Relaxed structures: Mg3ZnSiGeO8

One point defect at a time was put into Mg3ZnSiGeO8: O vacancy (site 3 of 4); F interstitial. The perfect cell has 28 atoms. Its lattice was held, and the atoms relaxed.

Mg3ZnSiGeO8 (P3m1), relaxed in r2SCAN (VASP):
{"group": "P3m1", "cell": {"a": 5.96, "c": 4.861}, "sites": [["Ge", "1a", 0, 0, 0.9391], ["Mg", "3d", 0.1686, 0.3372, 0.5026], ["O", "1a", 0, 0, 0.2935], ["O", "1b", "1/3", "2/3", 0.7378], ["O", "3d", 0.0454, 0.5227, 0.2223], ["O", "3d", 0.3048, 0.1524, 0.7654], ["Si", "1b", "1/3", "2/3", 0.0718], ["Zn", "1c", "2/3", "1/3", 0.9869]]}

Mg3ZnSiGeO8 (P3m1), relaxed in PBEsol (GPAW):
{"group": "P3m1", "cell": {"a": 5.973, "c": 4.894}, "sites": [["Ge", "1a", 0, 0, 0.0598], ["Mg", "3d", 0.1687, 0.3374, 0.4974], ["O", "1a", 0, 0, 0.7034], ["O", "1b", "1/3", "2/3", 0.2649], ["O", "3d", 0.0431, 0.5215, 0.7786], ["O", "3d", 0.3072, 0.1536, 0.234], ["Si", "1b", "1/3", "2/3", 0.9296], ["Zn", "1c", "2/3", "1/3", 0.0124]]}

A neutral O vacancy (site 3 of 4) in Mg3ZnSiGeO8 (P3m1), 28-atom cell, relaxed in r2SCAN (VASP):
27
Lattice="5.9601 0 0 -2.98 5.1616 0 0 0 9.7229" pbc="T T T"
Si 2.98 1.721 0.378
O 1.699 0.981 1.13
O 4.261 0.981 1.13
O 2.98 3.2 1.13
O 0 3.441 1.411
Mg -1.487 2.583 2.451
Mg 1.487 2.583 2.451
Mg 0 5.158 2.451
O 0 1.872 3.716
O -1.359 4.226 3.716
O 1.359 4.226 3.716
Ge 0 3.441 4.574
Zn 0 0 4.904
Si 2.98 1.721 5.071
O 1.697 0.98 5.931
O 4.263 0.98 5.931
O 2.98 3.203 5.931
O 0 3.441 6.294
Mg 2.98 0.038 7.275
Mg 1.523 2.562 7.275
Mg 4.437 2.562 7.275
O 2.98 1.721 8.479
O 0 1.861 8.582
O -1.368 4.231 8.582
O 1.368 4.231 8.582
Ge 0 3.441 9.409
Zn 0 0 9.632

A neutral O vacancy (site 3 of 4) in Mg3ZnSiGeO8 (P3m1), 28-atom cell, relaxed in PBEsol (GPAW):
27
Lattice="5.9731 0 0 -2.9866 5.1729 0 0 0 9.7879" pbc="T T T"
Si 2.987 1.724 0.373
O 1.692 0.977 1.133
O 4.281 0.977 1.133
O 2.987 3.219 1.133
O 0 3.449 1.438
Mg 2.987 0.003 2.471
Mg 1.496 2.585 2.471
Mg 4.478 2.585 2.471
O 0 1.863 3.746
O -1.373 4.241 3.746
O 1.373 4.241 3.746
Ge 0 3.449 4.611
Zn 0 0 4.936
Si 2.987 1.724 5.089
O 1.692 0.977 5.962
O 4.281 0.977 5.962
O 2.987 3.22 5.962
O 0 3.449 6.353
Mg 2.987 0.04 7.322
Mg 1.528 2.566 7.322
Mg 4.445 2.566 7.322
O 2.987 1.724 8.521
O 0 1.853 8.642
O -1.382 4.246 8.642
O 1.382 4.246 8.642
Ge 0 3.449 9.479
Zn 0 0 9.694
